Relaxed structures from a DFT study of Na on Ge's site in Ge (Fd-3m)

They can include metastable forms and reference structures, such as a clean host or a free molecule. Learned potentials proposed many of the starting structures, and made any amorphous part.

A periodic cell (Ge127Na, charge -3), relaxed in r2SCAN:
128
Lattice="11.353 -11.353 0 11.353 0 11.353 0 -11.353 11.353" pbc="T T T"
Na 12.684 -11.323 1.394
Ge 10.803 -9.383 1.963
Ge 7.849 -6.437 2.119
Ge 4.995 -3.582 2.066
Ge 2.948 -1.533 2.949
Ge 9.248 -10.555 3.492
Ge 3.541 -4.941 3.543
Ge 11.993 -13.511 3.574
Ge 6.391 -7.804 3.555
Ge 10.598 -12.029 4.948
Ge 13.444 -9.18 4.948
Ge 7.802 -9.244 4.967
Ge 4.952 -6.383 4.959
Ge 10.659 -6.388 4.966
Ge 2.062 -3.591 5.006
Ge 7.792 -3.54 4.956
Ge 4.992 -0.65 5
Ge 12.062 -16.381 6.447
Ge 9.229 -13.477 6.381
Ge 14.888 -13.479 6.357
Ge 6.386 -10.64 6.392
Ge 12.06 -10.644 6.37
Ge 3.55 -7.804 6.397
Ge 9.216 -7.801 6.373
Ge 6.377 -4.965 6.382
Ge 10.638 -14.914 7.809
Ge 7.803 -12.076 7.808
Ge 13.479 -12.066 7.799
Ge 4.96 -9.246 7.81
Ge 10.64 -9.226 7.797
Ge 16.329 -9.225 7.807
Ge 7.802 -6.391 7.806
Ge 13.49 -6.388 7.805
Ge 4.95 -3.539 7.797
Ge 10.654 -3.55 7.805
Ge 2.111 -6.443 7.861
Ge 7.848 -0.7 7.854
Ge 9.231 -16.331 9.234
Ge 14.902 -16.329 9.22
Ge 6.379 -13.481 9.231
Ge 12.062 -13.487 9.222
Ge 17.743 -13.492 9.22
Ge 9.216 -10.641 9.222
Ge 14.902 -10.649 9.221
Ge 6.368 -7.799 9.219
Ge 12.055 -7.802 9.22
Ge 9.212 -4.958 9.218
Ge 12.109 -19.238 9.298
Ge 3.483 -10.558 9.252
Ge 10.643 -17.778 10.646
Ge 7.803 -14.919 10.645
Ge 13.477 -14.914 10.647
Ge 10.638 -12.066 10.642
Ge 16.331 -12.063 10.646
Ge 4.941 -12.033 10.597
Ge 7.788 -9.227 10.643
Ge 13.482 -9.224 10.641
Ge 19.191 -9.228 10.645
Ge 10.64 -6.376 10.644
Ge 16.331 -6.389 10.642
Ge 13.444 -3.527 10.596
Ge 4.956 -6.389 10.662
Ge 7.803 -3.546 10.662
Ge 1.95 -9.409 10.825
Ge 10.811 -0.541 10.801
Ge 14.837 -19.19 11.975
Ge 3.562 -13.502 11.993
Ge 20.605 -13.425 11.973
Ge 9.285 -19.224 12.112
Ge 6.435 -16.377 12.071
Ge 12.059 -16.343 12.063
Ge 17.739 -16.328 12.055
Ge 9.215 -13.485 12.063
Ge 14.905 -13.488 12.057
Ge 6.36 -10.644 12.06
Ge 12.06 -10.646 12.064
Ge 17.758 -10.643 12.063
Ge 9.213 -7.802 12.056
Ge 14.902 -7.803 12.062
Ge 12.061 -4.951 12.059
Ge 4.94 -9.18 13.449
Ge 10.598 -3.53 13.447
Ge 13.478 -17.778 13.482
Ge 10.639 -14.913 13.479
Ge 16.325 -14.91 13.487
Ge 7.789 -12.066 13.482
Ge 13.485 -12.071 13.486
Ge 19.196 -12.062 13.48
Ge 10.636 -9.222 13.482
Ge 16.328 -9.225 13.481
Ge 7.802 -6.388 13.495
Ge 13.483 -6.378 13.482
Ge 11.971 -19.182 14.845
Ge 14.915 -21.929 14.92
Ge 17.732 -19.17 14.896
Ge 9.218 -16.33 14.907
Ge 14.883 -16.331 14.886
Ge 20.582 -16.316 14.895
Ge 6.351 -13.479 14.895
Ge 12.053 -13.487 14.903
Ge 17.748 -13.467 14.884
Ge 9.216 -10.648 14.899
Ge 14.903 -10.639 14.903
Ge 12.061 -7.801 14.899
Ge 16.314 -17.741 16.315
Ge 13.482 -14.908 16.324
Ge 19.155 -14.898 16.317
Ge 10.638 -12.063 16.331
Ge 16.325 -12.067 16.324
Ge 7.805 -9.227 16.334
Ge 13.479 -9.223 16.328
Ge 10.639 -6.39 16.333
Ge 14.894 -19.165 17.734
Ge 20.587 -19.172 17.746
Ge 12.054 -16.324 17.742
Ge 17.736 -16.321 17.737
Ge 9.214 -13.491 17.746
Ge 14.883 -13.468 17.743
Ge 17.789 -22.006 17.792
Ge 12.063 -10.647 17.752
Ge 19.16 -17.744 19.158
Ge 16.312 -14.898 19.155
Ge 13.479 -12.064 19.193
Ge 10.646 -9.233 19.191
Ge 20.641 -22.048 20.64
Ge 17.745 -19.169 20.584
Ge 14.893 -16.317 20.582
Ge 11.97 -13.428 20.595

A periodic cell (Ge127Na, charge -1), relaxed in r2SCAN:
128
Lattice="11.353 -11.353 0 11.353 0 11.353 0 -11.353 11.353" pbc="T T T"
Na 12.639 -11.247 1.398
Ge 10.711 -9.287 2
Ge 7.814 -6.4 2.135
Ge 4.974 -3.56 2.083
Ge 2.93 -1.516 2.946
Ge 9.232 -10.587 3.509
Ge 3.525 -4.936 3.549
Ge 11.985 -13.506 3.588
Ge 6.37 -7.796 3.555
Ge 10.595 -12.032 4.963
Ge 7.79 -9.213 4.967
Ge 13.442 -9.181 4.963
Ge 4.941 -6.366 4.963
Ge 10.627 -6.373 4.969
Ge 2.06 -3.579 5.015
Ge 7.779 -3.525 4.961
Ge 4.986 -0.645 5.011
Ge 12.042 -16.365 6.449
Ge 9.208 -13.47 6.39
Ge 14.881 -13.469 6.374
Ge 6.373 -10.638 6.393
Ge 12.049 -10.636 6.38
Ge 3.532 -7.796 6.394
Ge 9.211 -7.797 6.385
Ge 6.37 -4.956 6.388
Ge 10.623 -14.899 7.81
Ge 7.79 -12.061 7.812
Ge 13.467 -12.056 7.807
Ge 4.946 -9.214 7.81
Ge 10.633 -9.219 7.804
Ge 16.311 -9.213 7.81
Ge 2.11 -6.415 7.85
Ge 7.79 -6.376 7.807
Ge 13.473 -6.378 7.812
Ge 4.946 -3.532 7.803
Ge 10.627 -3.535 7.806
Ge 7.825 -0.697 7.846
Ge 9.206 -16.307 9.229
Ge 14.888 -16.316 9.232
Ge 6.365 -13.469 9.23
Ge 12.046 -13.477 9.225
Ge 17.729 -13.475 9.232
Ge 9.21 -10.635 9.226
Ge 14.889 -10.636 9.225
Ge 6.368 -7.798 9.228
Ge 12.048 -7.797 9.227
Ge 9.212 -4.954 9.229
Ge 12.062 -19.193 9.279
Ge 3.485 -10.586 9.255
Ge 10.618 -17.736 10.644
Ge 7.786 -14.897 10.646
Ge 13.464 -14.895 10.65
Ge 10.629 -12.056 10.646
Ge 4.941 -12.027 10.616
Ge 7.788 -9.22 10.649
Ge 13.47 -9.217 10.646
Ge 19.152 -9.207 10.643
Ge 4.948 -6.381 10.65
Ge 10.634 -6.373 10.649
Ge 16.311 -6.376 10.646
Ge 13.438 -3.529 10.613
Ge 16.31 -12.05 10.65
Ge 7.794 -3.536 10.65
Ge 10.729 -0.569 10.742
Ge 1.977 -9.314 10.751
Ge 14.84 -19.174 12.027
Ge 3.546 -13.489 11.997
Ge 20.589 -13.429 12.024
Ge 9.238 -19.178 12.087
Ge 6.411 -16.352 12.066
Ge 12.044 -16.321 12.066
Ge 17.729 -16.317 12.072
Ge 9.205 -13.473 12.064
Ge 14.89 -13.476 12.064
Ge 6.363 -10.636 12.068
Ge 12.049 -10.636 12.066
Ge 17.737 -10.632 12.066
Ge 9.21 -7.796 12.063
Ge 14.888 -7.793 12.066
Ge 12.05 -4.95 12.069
Ge 13.465 -17.742 13.486
Ge 10.628 -14.893 13.482
Ge 16.31 -14.895 13.487
Ge 7.788 -12.055 13.488
Ge 13.47 -12.056 13.487
Ge 19.16 -12.051 13.485
Ge 4.945 -9.186 13.465
Ge 10.63 -9.215 13.486
Ge 16.308 -9.217 13.483
Ge 7.795 -6.382 13.495
Ge 13.469 -6.376 13.489
Ge 10.599 -3.532 13.466
Ge 14.912 -21.922 14.935
Ge 11.999 -19.165 14.865
Ge 17.724 -19.153 14.904
Ge 9.208 -16.309 14.908
Ge 14.884 -16.314 14.902
Ge 20.565 -16.312 14.905
Ge 6.348 -13.462 14.902
Ge 12.045 -13.474 14.905
Ge 17.731 -13.469 14.901
Ge 9.208 -10.635 14.905
Ge 14.888 -10.632 14.906
Ge 12.049 -7.795 14.907
Ge 16.305 -17.731 16.322
Ge 13.468 -14.893 16.325
Ge 19.143 -14.892 16.324
Ge 16.308 -12.054 16.325
Ge 10.631 -12.05 16.327
Ge 7.793 -9.216 16.332
Ge 13.464 -9.218 16.328
Ge 10.628 -6.38 16.333
Ge 20.563 -19.15 17.744
Ge 14.883 -19.149 17.742
Ge 12.052 -16.312 17.746
Ge 17.722 -16.31 17.744
Ge 9.209 -13.471 17.746
Ge 14.88 -13.466 17.746
Ge 17.775 -21.983 17.798
Ge 12.045 -10.632 17.756
Ge 19.142 -17.73 19.163
Ge 16.3 -14.888 19.161
Ge 13.464 -12.05 19.179
Ge 10.622 -9.211 19.176
Ge 20.604 -22.007 20.629
Ge 17.72 -19.149 20.582
Ge 14.881 -16.308 20.583
Ge 11.997 -13.429 20.602

A periodic cell (Ge127Na, charge -3), relaxed in r2SCAN:
128
Lattice="11.353 -11.353 0 11.353 0 11.353 0 -11.353 11.353" pbc="T T T"
Ge 1.961 -0.533 1.957
Ge 7.765 -6.35 2.066
Ge 4.915 -3.498 2.121
Ge 9.801 -8.385 2.974
Ge 12.165 -13.457 3.499
Ge 9.212 -10.711 3.579
Ge 6.411 -7.811 3.55
Ge 3.554 -4.971 3.559
Ge 10.69 -12.114 4.941
Ge 13.536 -9.27 4.943
Ge 7.772 -9.285 5.003
Ge 4.973 -6.404 4.961
Ge 10.702 -6.355 5.008
Ge 2.122 -3.561 4.965
Ge 7.821 -3.56 4.959
Ge 4.981 -0.708 4.968
Ge 12.066 -16.322 6.392
Ge 9.229 -13.475 6.377
Ge 14.908 -13.493 6.383
Ge 6.333 -10.638 6.446
Ge 12.064 -10.645 6.372
Ge 3.545 -7.804 6.4
Ge 9.222 -7.808 6.374
Ge 6.387 -4.972 6.39
Ge 10.634 -14.901 7.798
Ge 7.794 -12.068 7.801
Ge 13.482 -12.065 7.794
Ge 10.642 -9.226 7.796
Ge 16.318 -9.215 7.799
Ge 2.107 -6.399 7.809
Ge 7.81 -6.392 7.807
Ge 13.484 -6.375 7.802
Ge 4.966 -3.551 7.813
Ge 7.813 -0.693 7.805
Ge 4.912 -9.24 7.856
Ge 10.656 -3.492 7.857
Ge 9.229 -16.327 9.222
Ge 14.905 -16.342 9.227
Ge 6.378 -13.479 9.228
Ge 12.067 -13.49 9.224
Ge 17.756 -13.49 9.225
Ge 14.907 -10.651 9.222
Ge 9.22 -10.647 9.222
Ge 6.372 -7.802 9.23
Ge 12.063 -7.805 9.221
Ge 9.219 -4.956 9.229
Ge 12.139 -19.225 9.254
Ge 3.483 -10.619 9.285
Ge 10.672 -17.764 10.591
Ge 7.795 -14.905 10.631
Ge 13.482 -14.918 10.641
Ge 4.936 -12.072 10.639
Ge 10.643 -12.069 10.636
Ge 16.334 -12.065 10.641
Ge 19.18 -9.257 10.587
Ge 7.793 -9.233 10.64
Ge 13.486 -9.226 10.634
Ge 10.649 -6.377 10.64
Ge 16.32 -6.376 10.63
Ge 13.488 -3.517 10.639
Ge 4.95 -6.408 10.672
Ge 7.823 -3.535 10.668
Ge 1.922 -9.463 10.79
Ge 10.871 -0.497 10.788
Ge 14.836 -19.247 11.966
Ge 9.195 -19.135 11.995
Ge 17.737 -16.319 12.049
Ge 20.663 -13.42 11.961
Ge 6.323 -16.261 12.063
Ge 12.054 -16.34 12.06
Ge 9.22 -13.489 12.061
Ge 14.906 -13.489 12.059
Ge 3.473 -13.41 12.114
Ge 6.362 -10.649 12.065
Ge 12.061 -10.645 12.063
Ge 17.757 -10.637 12.06
Ge 9.22 -7.804 12.054
Ge 14.905 -7.803 12.06
Ge 12.065 -4.946 12.064
Na 11.391 -21.32 12.769
Ge 13.509 -17.773 13.438
Ge 19.192 -12.093 13.435
Ge 10.637 -14.912 13.479
Ge 16.324 -14.906 13.486
Ge 7.796 -12.067 13.475
Ge 13.484 -12.069 13.476
Ge 4.917 -9.233 13.471
Ge 10.639 -9.222 13.478
Ge 16.328 -9.22 13.477
Ge 7.801 -6.381 13.474
Ge 13.483 -6.379 13.474
Ge 10.654 -3.495 13.466
Ge 14.882 -22.098 14.858
Ge 17.724 -19.174 14.874
Ge 12.129 -19.146 14.937
Ge 9.228 -16.352 14.903
Ge 14.891 -16.335 14.886
Ge 20.596 -16.302 14.871
Ge 6.388 -13.493 14.913
Ge 12.06 -13.489 14.902
Ge 17.753 -13.471 14.885
Ge 9.222 -10.652 14.902
Ge 14.906 -10.644 14.9
Ge 12.069 -7.804 14.902
Ge 16.321 -17.746 16.304
Ge 13.483 -14.911 16.316
Ge 19.166 -14.901 16.302
Ge 10.647 -12.064 16.325
Ge 16.329 -12.064 16.316
Ge 7.796 -9.222 16.309
Ge 13.482 -9.231 16.323
Ge 10.64 -6.377 16.308
Ge 17.738 -22 17.746
Ge 14.894 -19.163 17.732
Ge 20.583 -19.165 17.73
Ge 17.74 -16.319 17.728
Ge 14.898 -13.48 17.728
Ge 12.056 -16.266 17.801
Ge 9.219 -13.483 17.75
Ge 12.06 -10.642 17.758
Ge 19.159 -17.741 19.144
Ge 16.319 -14.901 19.146
Ge 13.489 -12.071 19.167
Ge 10.634 -9.216 19.174
Ge 20.636 -22.074 20.6
Ge 17.743 -19.164 20.576
Ge 14.894 -16.313 20.581
Ge 12.034 -13.414 20.642

A periodic cell (Ge127Na, charge -3), relaxed in r2SCAN with forces of up to 0.15 eV/Å left:
128
Lattice="11.353 -11.353 0 11.353 0 11.353 0 -11.353 11.353" pbc="T T T"
Na 10.87 -11.844 1.916
Ge 10.774 -9.141 1.976
Ge 2.219 -0.586 1.977
Ge 7.787 -6.391 2.147
Ge 4.969 -3.575 2.147
Ge 12.219 -13.487 3.544
Ge 9.224 -10.49 3.543
Ge 6.362 -7.805 3.579
Ge 3.553 -4.998 3.58
Ge 10.665 -12.045 4.923
Ge 13.48 -9.228 4.922
Ge 7.747 -9.226 5.021
Ge 4.928 -6.431 5.024
Ge 10.637 -6.392 4.984
Ge 2.133 -3.61 5.021
Ge 7.795 -3.56 4.988
Ge 4.964 -0.717 4.985
Ge 9.243 -13.465 6.35
Ge 12.064 -16.382 6.446
Ge 14.904 -13.504 6.407
Ge 6.326 -10.646 6.447
Ge 12.07 -10.638 6.374
Ge 9.202 -7.805 6.407
Ge 6.369 -4.986 6.412
Ge 3.512 -7.845 6.475
Ge 10.637 -14.897 7.785
Ge 7.81 -12.073 7.787
Ge 13.476 -12.067 7.802
Ge 10.64 -9.233 7.802
Ge 16.324 -9.217 7.793
Ge 7.763 -6.425 7.842
Ge 13.491 -6.385 7.793
Ge 4.932 -3.589 7.843
Ge 10.642 -3.559 7.816
Ge 7.799 -0.712 7.817
Ge 4.842 -9.329 7.929
Ge 2.028 -6.511 7.927
Ge 9.228 -16.314 9.221
Ge 6.394 -13.482 9.223
Ge 12.059 -13.493 9.23
Ge 17.723 -13.501 9.224
Ge 9.214 -10.648 9.229
Ge 14.906 -10.645 9.22
Ge 12.063 -7.804 9.219
Ge 9.206 -4.988 9.222
Ge 14.868 -16.393 9.251
Ge 6.311 -7.841 9.252
Ge 12.16 -19.401 9.507
Ge 3.305 -10.557 9.503
Ge 10.656 -17.76 10.585
Ge 7.797 -14.913 10.634
Ge 4.946 -12.057 10.588
Ge 10.636 -12.071 10.643
Ge 16.32 -12.064 10.646
Ge 13.482 -9.226 10.637
Ge 19.194 -9.215 10.637
Ge 10.642 -6.391 10.646
Ge 16.329 -6.381 10.634
Ge 7.751 -3.606 10.637
Ge 13.493 -3.519 10.638
Ge 10.792 -0.566 10.565
Ge 13.466 -14.93 10.65
Ge 7.776 -9.243 10.65
Ge 4.839 -6.514 10.724
Ge 12.658 -21.412 11.463
Ge 14.617 -19.438 11.907
Ge 20.583 -13.479 11.898
Ge 17.674 -16.387 12.043
Ge 9.222 -19.101 12.073
Ge 12.041 -16.355 12.074
Ge 6.386 -16.328 12.087
Ge 3.608 -13.493 12.076
Ge 9.212 -13.494 12.071
Ge 14.892 -13.493 12.059
Ge 6.348 -10.666 12.074
Ge 12.06 -10.647 12.066
Ge 17.754 -10.633 12.052
Ge 9.212 -7.816 12.06
Ge 14.906 -7.803 12.061
Ge 12.074 -4.959 12.052
Ge 13.518 -17.791 13.428
Ge 4.914 -9.186 13.427
Ge 10.64 -14.911 13.482
Ge 16.324 -14.909 13.473
Ge 7.793 -12.066 13.482
Ge 13.479 -12.07 13.485
Ge 19.193 -12.048 13.453
Ge 10.636 -9.229 13.484
Ge 16.321 -9.229 13.48
Ge 7.797 -6.384 13.475
Ge 13.479 -6.389 13.48
Ge 10.661 -3.516 13.452
Ge 14.945 -22.011 14.894
Ge 17.724 -19.182 14.871
Ge 12.049 -19.118 14.894
Ge 9.215 -16.324 14.92
Ge 14.88 -16.335 14.869
Ge 20.592 -16.302 14.868
Ge 6.383 -13.494 14.92
Ge 12.052 -13.489 14.914
Ge 17.759 -13.468 14.868
Ge 9.217 -10.656 14.913
Ge 14.897 -10.644 14.91
Ge 12.064 -7.812 14.909
Ge 16.321 -17.739 16.287
Ge 13.484 -14.916 16.312
Ge 19.166 -14.894 16.292
Ge 10.65 -12.057 16.341
Ge 16.333 -12.071 16.307
Ge 7.794 -9.224 16.314
Ge 13.47 -9.238 16.343
Ge 10.637 -6.375 16.306
Ge 17.741 -22.012 17.746
Ge 14.897 -19.164 17.714
Ge 20.586 -19.168 17.727
Ge 12.049 -16.323 17.746
Ge 17.74 -16.321 17.717
Ge 14.894 -13.478 17.727
Ge 9.219 -13.489 17.755
Ge 12.059 -10.65 17.791
Ge 19.167 -17.733 19.135
Ge 16.329 -14.897 19.137
Ge 13.549 -12.036 19.189
Ge 10.678 -9.157 19.191
Ge 20.593 -21.989 20.535
Ge 12.071 -13.473 20.536
Ge 17.755 -19.158 20.575
Ge 14.903 -16.31 20.575

A periodic cell (Ge127Na, charge -1), relaxed in r2SCAN:
128
Lattice="11.353 -11.353 0 11.353 0 11.353 0 -11.353 11.353" pbc="T T T"
Na 11.686 -10.281 1.637
Ge 7.868 -6.452 2.14
Ge 4.983 -3.566 2.143
Ge 2.262 -0.84 2.136
Ge 9.926 -8.511 2.758
Ge 12.094 -13.506 3.527
Ge 9.149 -10.679 3.595
Ge 6.39 -7.829 3.566
Ge 3.542 -4.971 3.555
Ge 10.675 -12.078 4.949
Ge 13.496 -9.258 4.949
Ge 7.737 -9.278 5.043
Ge 4.97 -6.395 4.968
Ge 10.694 -6.32 5.048
Ge 2.128 -3.57 4.998
Ge 7.811 -3.557 4.966
Ge 4.986 -0.714 5.002
Ge 12.065 -16.338 6.413
Ge 9.231 -13.479 6.371
Ge 14.905 -13.492 6.399
Ge 12.066 -10.649 6.387
Ge 3.554 -7.814 6.396
Ge 9.225 -7.811 6.37
Ge 6.395 -4.98 6.392
Ge 6.328 -10.661 6.469
Ge 10.644 -14.896 7.798
Ge 7.81 -12.078 7.811
Ge 13.485 -12.067 7.811
Ge 10.643 -9.227 7.801
Ge 16.316 -9.227 7.799
Ge 2.128 -6.419 7.822
Ge 7.818 -6.405 7.811
Ge 13.494 -6.394 7.813
Ge 4.977 -3.565 7.818
Ge 7.832 -0.719 7.82
Ge 4.916 -9.242 7.865
Ge 10.655 -3.5 7.866
Ge 9.232 -16.318 9.216
Ge 14.906 -16.342 9.232
Ge 6.394 -13.496 9.228
Ge 12.066 -13.489 9.232
Ge 17.755 -13.495 9.232
Ge 9.228 -10.649 9.228
Ge 14.908 -10.648 9.233
Ge 6.375 -7.805 9.232
Ge 12.063 -7.812 9.229
Ge 9.219 -4.962 9.232
Ge 12.137 -19.234 9.266
Ge 3.466 -10.602 9.297
Ge 10.7 -17.732 10.582
Ge 7.805 -14.918 10.649
Ge 13.487 -14.914 10.645
Ge 10.647 -12.068 10.647
Ge 16.331 -12.071 10.645
Ge 4.972 -12.049 10.611
Ge 19.148 -9.285 10.579
Ge 7.803 -9.231 10.641
Ge 13.483 -9.232 10.647
Ge 10.644 -6.388 10.643
Ge 13.466 -3.556 10.611
Ge 4.963 -6.403 10.672
Ge 16.334 -6.387 10.65
Ge 7.815 -3.553 10.671
Ge 1.927 -9.443 10.834
Ge 10.848 -0.509 10.832
Ge 9.256 -19.194 11.902
Ge 14.845 -19.232 11.968
Ge 3.593 -13.53 12
Ge 20.645 -13.433 11.964
Ge 6.405 -16.341 12.087
Ge 12.068 -16.331 12.073
Ge 17.74 -16.328 12.063
Ge 9.227 -13.493 12.066
Ge 14.908 -13.492 12.068
Ge 6.383 -10.652 12.067
Ge 17.746 -10.65 12.072
Ge 12.065 -10.649 12.075
Ge 9.225 -7.812 12.065
Ge 14.908 -7.811 12.066
Ge 12.068 -4.968 12.066
Ge 13.52 -17.761 13.445
Ge 19.179 -12.103 13.442
Ge 10.65 -14.904 13.485
Ge 16.328 -14.91 13.49
Ge 7.81 -12.069 13.48
Ge 13.488 -12.072 13.487
Ge 4.951 -9.214 13.454
Ge 10.643 -9.228 13.489
Ge 16.321 -9.232 13.486
Ge 7.808 -6.391 13.485
Ge 13.483 -6.396 13.48
Ge 10.631 -3.535 13.452
Ge 14.927 -22.032 14.884
Ge 17.736 -19.174 14.893
Ge 9.248 -16.33 14.918
Ge 14.898 -16.329 14.902
Ge 20.592 -16.319 14.894
Ge 6.386 -13.48 14.91
Ge 12.066 -13.488 14.913
Ge 17.747 -13.478 14.901
Ge 9.225 -10.653 14.912
Ge 14.905 -10.65 14.913
Ge 12.066 -7.811 14.913
Ge 12.095 -19.085 14.952
Ge 16.325 -17.749 16.312
Ge 13.487 -14.908 16.33
Ge 19.164 -14.909 16.31
Ge 10.651 -12.067 16.331
Ge 16.325 -12.069 16.331
Ge 7.806 -9.229 16.325
Ge 13.482 -9.235 16.33
Ge 10.645 -6.389 16.327
Ge 14.896 -19.169 17.727
Ge 20.587 -19.171 17.749
Ge 17.741 -16.325 17.738
Ge 9.229 -13.494 17.746
Ge 14.896 -13.479 17.747
Ge 17.756 -22.002 17.765
Ge 12.079 -16.264 17.824
Ge 12.065 -10.649 17.764
Ge 19.162 -17.746 19.154
Ge 16.323 -14.905 19.152
Ge 13.485 -12.071 19.188
Ge 10.645 -9.229 19.188
Ge 20.643 -22.075 20.613
Ge 17.735 -19.167 20.571
Ge 14.913 -16.33 20.579
Ge 12.014 -13.404 20.655

A periodic cell (Ge127Na, charge -1), relaxed in r2SCAN:
128
Lattice="11.353 -11.353 0 11.353 0 11.353 0 -11.353 11.353" pbc="T T T"
Na 11.383 -11.364 0.209
Ge 10.754 -9.323 2.096
Ge 7.821 -6.393 2.143
Ge 4.961 -3.534 2.143
Ge 2.058 -0.615 2.117
Ge 12.099 -13.462 3.552
Ge 9.245 -10.598 3.55
Ge 6.389 -7.807 3.552
Ge 3.546 -4.964 3.552
Ge 10.641 -6.418 4.947
Ge 10.635 -12.068 4.964
Ge 7.791 -9.226 4.986
Ge 13.492 -9.212 4.978
Ge 4.965 -6.389 4.976
Ge 2.128 -3.563 4.988
Ge 7.816 -3.538 4.987
Ge 4.942 -0.712 4.953
Ge 12.059 -16.331 6.394
Ge 9.226 -13.48 6.395
Ge 14.901 -13.488 6.394
Ge 6.375 -10.646 6.39
Ge 12.062 -10.644 6.379
Ge 3.545 -7.807 6.395
Ge 9.216 -7.805 6.393
Ge 6.387 -4.965 6.392
Ge 10.644 -14.907 7.809
Ge 7.799 -12.062 7.806
Ge 13.482 -12.057 7.808
Ge 4.952 -9.242 7.813
Ge 10.648 -9.225 7.807
Ge 16.324 -9.219 7.805
Ge 2.114 -6.402 7.817
Ge 7.803 -6.382 7.826
Ge 13.488 -6.384 7.808
Ge 4.971 -3.55 7.826
Ge 10.692 -3.581 7.784
Ge 7.78 -0.661 7.794
Ge 9.232 -16.329 9.234
Ge 14.895 -16.336 9.228
Ge 6.38 -13.475 9.233
Ge 12.068 -13.486 9.228
Ge 17.758 -13.484 9.238
Ge 9.22 -10.639 9.227
Ge 14.907 -10.643 9.231
Ge 6.369 -7.812 9.225
Ge 12.063 -7.802 9.231
Ge 9.222 -4.948 9.237
Ge 12.145 -19.201 9.284
Ge 3.506 -10.559 9.28
Ge 9.831 -1.519 9.827
Ge 10.665 -17.763 10.637
Ge 7.808 -14.901 10.645
Ge 13.481 -14.909 10.648
Ge 10.644 -12.062 10.64
Ge 16.323 -12.068 10.646
Ge 4.945 -12.041 10.63
Ge 7.795 -9.226 10.647
Ge 13.482 -9.225 10.647
Ge 10.636 -6.386 10.645
Ge 16.314 -6.393 10.643
Ge 19.164 -9.191 10.671
Ge 4.91 -6.444 10.661
Ge 7.753 -3.6 10.704
Ge 13.51 -3.545 10.668
Ge 1.936 -9.422 10.841
Ge 14.822 -19.235 12.009
Ge 9.286 -19.191 12.091
Ge 17.675 -16.385 12.062
Ge 6.385 -16.322 12.054
Ge 12.064 -16.334 12.07
Ge 9.226 -13.481 12.069
Ge 14.902 -13.488 12.068
Ge 20.537 -13.52 12.114
Ge 3.519 -13.424 12.083
Ge 6.371 -10.643 12.069
Ge 12.061 -10.646 12.069
Ge 17.747 -10.646 12.066
Ge 9.215 -7.806 12.068
Ge 14.899 -7.808 12.074
Ge 12.059 -4.963 12.065
Ge 13.493 -17.764 13.474
Ge 10.649 -14.903 13.481
Ge 16.317 -14.915 13.484
Ge 7.804 -12.056 13.481
Ge 13.482 -12.067 13.487
Ge 19.164 -12.045 13.511
Ge 4.946 -9.211 13.472
Ge 10.639 -9.224 13.485
Ge 16.324 -9.23 13.484
Ge 7.791 -6.389 13.485
Ge 13.476 -6.384 13.484
Ge 10.659 -3.544 13.508
Ge 14.877 -21.998 14.882
Ge 12.055 -19.193 14.872
Ge 17.735 -19.166 14.899
Ge 9.227 -16.317 14.906
Ge 14.893 -16.326 14.897
Ge 20.576 -16.319 14.898
Ge 6.389 -13.479 14.906
Ge 12.061 -13.485 14.912
Ge 17.738 -13.482 14.897
Ge 9.221 -10.644 14.912
Ge 14.899 -10.644 14.908
Ge 12.061 -7.807 14.908
Ge 16.32 -17.739 16.316
Ge 13.483 -14.913 16.322
Ge 19.162 -14.895 16.317
Ge 10.641 -12.065 16.329
Ge 16.316 -12.075 16.319
Ge 7.794 -9.223 16.324
Ge 13.476 -9.23 16.329
Ge 10.632 -6.389 16.319
Ge 17.692 -21.993 17.708
Ge 20.581 -19.162 17.745
Ge 12.068 -16.376 17.703
Ge 17.741 -16.318 17.734
Ge 14.896 -13.48 17.744
Ge 14.908 -19.151 17.755
Ge 9.23 -13.477 17.772
Ge 12.059 -10.648 17.757
Ge 19.161 -17.735 19.158
Ge 16.325 -14.898 19.158
Ge 13.52 -12.035 19.176
Ge 10.674 -9.185 19.176
Ge 20.558 -21.923 20.562
Ge 17.746 -19.152 20.587
Ge 14.908 -16.313 20.587
Ge 12.13 -13.508 20.555

A periodic cell (Ge53Na, charge -1), relaxed in r2SCAN with forces of up to 0.13 eV/Å left:
54
Lattice="8.5147 -8.5147 0 8.5147 0 8.5147 0 -8.5147 8.5147" pbc="T T T"
Na 8.4 -8.48 0.225
Ge 2.099 -0.597 2.017
Ge 7.932 -6.387 2.114
Ge 5.024 -3.527 2.135
Ge 9.322 -10.609 3.495
Ge 6.453 -7.757 3.514
Ge 3.594 -4.96 3.537
Ge 7.869 -9.213 4.914
Ge 10.71 -6.365 4.939
Ge 4.952 -0.673 4.932
Ge 4.988 -6.4 4.965
Ge 2.146 -3.574 4.965
Ge 7.861 -3.543 4.99
Ge 9.341 -13.544 6.436
Ge 12.1 -10.669 6.371
Ge 6.464 -10.62 6.355
Ge 9.284 -7.796 6.355
Ge 3.553 -7.73 6.431
Ge 6.402 -4.975 6.384
Ge 7.018 -1.555 6.938
Ge 7.883 -12.067 7.759
Ge 5.02 -9.199 7.754
Ge 10.69 -9.228 7.781
Ge 7.851 -6.393 7.78
Ge 13.536 -6.352 7.809
Ge 4.907 -3.647 7.847
Ge 10.746 -3.548 7.81
Ge 1.928 -6.663 8.016
Ge 11.973 -13.612 9.15
Ge 6.478 -13.469 9.206
Ge 9.282 -10.653 9.218
Ge 14.878 -10.722 9.22
Ge 3.606 -10.589 9.202
Ge 6.423 -7.796 9.218
Ge 12.11 -7.801 9.207
Ge 9.276 -4.963 9.2
Ge 10.713 -12.087 10.617
Ge 7.853 -9.224 10.623
Ge 13.542 -9.214 10.628
Ge 4.981 -6.364 10.612
Ge 10.684 -6.389 10.633
Ge 7.862 -3.54 10.63
Ge 12.049 -16.315 11.986
Ge 9.278 -13.486 12.039
Ge 14.955 -13.482 12.025
Ge 12.121 -10.638 12.031
Ge 6.433 -10.626 12.068
Ge 9.267 -7.812 12.067
Ge 13.559 -12.044 13.45
Ge 10.738 -9.205 13.473
Ge 7.863 -6.355 13.475
Ge 14.898 -16.265 14.841
Ge 12.143 -13.463 14.88
Ge 9.365 -10.658 14.883
